Relaxed structures: ScHf2Zr3N6

Films of ScHf2Zr3N6 with (010) faces were cut to different thicknesses. Each has the bulk's composition, and bare surfaces. Indices refer to the conventional cell of the ordered crystal (C2/m). On the hexagonal axes of the simpler crystal in which Sc and Hf aren't told apart, (010) is of the type {11-20}. The in-plane lattice was held at the bulk's, and all atoms relaxed.

ScHf2Zr3N6 (C2/m), relaxed in PBEsol:
{"group": "C2/m", "cell": {"a": 5.528, "b": 9.572, "c": 5.547, "beta": 109.36}, "sites": [["Hf", "4g", 0, 0.3336, 0], ["N", "4i", 0.2469, 0.5, 0.2406], ["N", "8j", 0.2479, 0.167, 0.2435], ["Sc", "2a", 0, 0, 0], ["Zr", "2d", 0, 0.5, 0.5], ["Zr", "4h", 0, 0.1643, 0.5]]}

The (010) surface of ScHf2Zr3N6 (C2/m), 4.8 Å film, relaxed in r2SCAN:
12
Lattice="5.5891 0.0009 0 -1.8423 5.2485 0 0 0 16.1998" pbc="T T F"
Hf 0 0 6.597
N 3.76 1.287 6.559
Zr 1.873 2.625 6.602
N -0.013 3.963 6.559
Zr 2.795 0 8.1
N 0.896 1.268 8.1
Sc -0.921 2.624 8.1
N 2.851 3.981 8.1
Hf 0 0 9.603
N 3.76 1.287 9.641
Zr 1.873 2.625 9.598
N -0.013 3.963 9.641

The (010) surface of ScHf2Zr3N6 (C2/m), 4.8 Å film, relaxed in PBEsol:
12
Lattice="5.5474 -0.0024 0 -1.8316 5.216 0 0 0 16.1998" pbc="T T F"
Hf 0 0 6.612
N 3.727 1.281 6.557
Zr 1.858 2.607 6.612
N -0.011 3.932 6.557
Zr 2.774 -0.001 8.1
N 0.898 1.275 8.1
Sc -0.916 2.608 8.1
N 2.818 3.939 8.1
Hf 0 0 9.588
N 3.727 1.281 9.643
Zr 1.858 2.607 9.588
N -0.011 3.932 9.643

The (010) surface of ScHf2Zr3N6 (C2/m), 9.6 Å film, relaxed in r2SCAN:
24
Lattice="5.5891 0.0009 0 -1.8423 5.2485 0 0 0 20.9904" pbc="T T F"
Hf 0 0 6.616
N 3.761 1.288 6.551
Zr 1.873 2.625 6.56
N -0.014 3.962 6.551
Zr 2.795 0 7.987
Sc -0.921 2.624 7.98
N 0.893 1.275 8.064
N 2.854 3.974 8.064
Zr 1.873 2.625 9.619
Hf 0 0 9.705
N 3.762 1.319 9.714
N -0.015 3.93 9.714
N 0.906 1.306 11.276
Hf -0.921 2.624 11.286
N 2.841 3.943 11.276
Zr 2.795 0 11.372
N 3.775 1.35 12.927
N -0.028 3.9 12.927
Sc 0 0 13.01
Zr 1.873 2.625 13.003
Zr 2.795 0 14.43
N 0.907 1.337 14.439
Hf -0.921 2.624 14.375
N 2.84 3.912 14.439

The (010) surface of ScHf2Zr3N6 (C2/m), 9.6 Å film, relaxed in PBEsol:
24
Lattice="5.5474 -0.0024 0 -1.8316 5.216 0 0 0 20.9904" pbc="T T F"
Hf 0 0 6.647
N 3.727 1.282 6.563
Zr 1.858 2.607 6.602
N -0.012 3.931 6.563
Zr 2.774 -0.001 8.02
Sc -0.916 2.608 8.01
N 0.892 1.278 8.074
N 2.824 3.935 8.074
Zr 1.858 2.607 9.638
Hf 0 0 9.705
N 3.728 1.31 9.713
N -0.012 3.904 9.713
N 0.904 1.296 11.277
Hf -0.916 2.608 11.285
N 2.812 3.918 11.277
Zr 2.774 -0.001 11.352
N 3.74 1.327 12.916
N -0.024 3.886 12.916
Sc 0 0 12.98
Zr 1.858 2.607 12.97
Hf -0.916 2.608 14.343
Zr 2.774 -0.001 14.389
N 0.904 1.323 14.427
N 2.812 3.89 14.427

The (010) surface of ScHf2Zr3N6 (C2/m), 14.4 Å film, relaxed in r2SCAN:
36
Lattice="5.5891 0.0009 0 -1.8423 5.2485 0 0 0 25.781" pbc="T T F"
Zr 1.873 2.625 6.549
Hf 0 0 6.589
N 3.759 1.292 6.557
N -0.012 3.958 6.557
Zr 2.795 0 7.972
N 0.896 1.278 8.037
Sc -0.921 2.624 7.976
N 2.851 3.971 8.037
Zr 1.873 2.625 9.621
Hf 0 0 9.685
N 3.762 1.321 9.698
N -0.015 3.928 9.698
Zr 2.795 0 11.327
N 0.901 1.308 11.275
Hf -0.921 2.624 11.294
N 2.846 3.942 11.275
Sc 0 0 12.891
N 3.79 1.332 12.891
Zr 1.873 2.625 12.891
N -0.043 3.918 12.891
Zr 2.795 0 14.454
N 0.901 1.308 14.506
Hf -0.921 2.624 14.487
N 2.846 3.942 14.506
Hf 0 0 16.096
N 3.762 1.321 16.083
N -0.015 3.928 16.083
Zr 1.873 2.625 16.16
N 0.896 1.278 17.744
N 2.851 3.971 17.744
Zr 2.795 0 17.809
Sc -0.921 2.624 17.805
Hf 0 0 19.192
N 3.759 1.292 19.225
Zr 1.873 2.625 19.232
N -0.012 3.958 19.225

The (010) surface of ScHf2Zr3N6 (C2/m), 14.4 Å film, relaxed in PBEsol:
36
Lattice="5.5474 -0.0024 0 -1.8316 5.216 0 0 0 25.781" pbc="T T F"
Hf 0 0 6.644
N 3.729 1.284 6.579
Zr 1.858 2.607 6.614
N -0.013 3.929 6.579
Zr 2.774 -0.001 8.02
Sc -0.916 2.608 8.019
N 0.893 1.28 8.065
N 2.823 3.933 8.065
Hf 0 0 9.705
N 3.728 1.312 9.714
Zr 1.858 2.607 9.655
N -0.012 3.902 9.714
Zr 2.774 -0.001 11.332
N 0.899 1.297 11.29
Hf -0.916 2.608 11.305
N 2.816 3.916 11.29
Sc 0 0 12.891
N 3.751 1.314 12.891
Zr 1.858 2.607 12.891
N -0.036 3.899 12.891
Zr 2.774 -0.001 14.449
N 0.899 1.297 14.491
Hf -0.916 2.608 14.476
N 2.816 3.916 14.491
Hf 0 0 16.076
N 3.728 1.312 16.067
Zr 1.858 2.607 16.126
N -0.012 3.902 16.067
N 0.893 1.28 17.716
N 2.823 3.933 17.716
Zr 2.774 -0.001 17.761
Sc -0.916 2.608 17.762
Hf 0 0 19.137
N 3.729 1.284 19.202
Zr 1.858 2.607 19.167
N -0.013 3.929 19.202
